Computed properties of IrRh5Co8 (C2)

This crystal was built from Ir3Co4 (Imm2; itself made from Co by substitution) by replacing 83.3% of the Ir by Rh in an ordered pattern.

How was it computed?
We optimised the atoms and lattice with plane-wave PBEsol, keeping the symmetry. We then ran the hybrid HSE06 on the result. For comparison we relaxed it with the machine-learned potential MACE-MPA-0.

Computing times, on virtual CPUs of a shared AMD EPYC server
Method | k-points | One run
PBEsol | 7×8×7 | 4.1 min on 4 CPUs
r2SCAN | 7×8×7 | 1.7 min on 8 CPUs
HSE06 | 7×8×7 | 9.8 min on 16 CPUs
MACE-MPA-0 | n/a | under 1 s on 1 CPU
One run is the wall time to compute the 14-atom cell from scratch, at fixed geometry with those k-points, plus any analysis of its bands, orbitals and charges, which differs between methods.

HSE06 tends to make a metal's bands too wide and its moments too large, so a GGA is often nearer to measurement. Bulk IrRh5Co8 was computed with parallel spins. At its relaxed geometry under PBEsol, the lower of two antiparallel starts ends within 15 meV per magnetic atom, so the true order is left open.

Where are the atoms?
The crystal is monoclinic (C2). Its primitive cell in extended XYZ format, in Å:
14
Lattice="2.5973 3.5657 0 -2.5971 3.5656 0 -1.2986 -1.7828 9.0114" pbc="T T T"
Co 1.299 1.783 8.88
Co -1.299 1.783 8.887
Co 0 3.566 7.718
Co 0 0 7.717
Co 1.299 1.783 6.521
Co -1.299 1.783 6.521
Co 1.299 1.783 3.897
Co -1.299 1.783 3.9
Rh 0 3.566 5.211
Rh 0 0 5.223
Rh 0 0 2.607
Rh 1.299 1.783 1.202
Rh -1.299 1.783 1.201
Ir 0 3.566 2.606

What does the calculation predict?
Method | Formation energy (eV/atom) | Spin moment per atom (μB) | Volume per atom (Å³) | Bulk modulus (GPa)
PBEsol | 0.072 | 0.98 | 11.92 | n/a
HSE06 | n/a | 1.60 | n/a | n/a
MACE-MPA-0 | 0.061 | n/a | 12.64 | 231

It has no band gap in PBEsol, and the states at the Fermi level are mainly Co d and Rh d. It has none in HSE06 either.

What is known of its stability?
At 0 K, MACE-MPA-0 finds no imaginary vibration in a supercell of 56 atoms. In PBEsol it is unstable against its elements.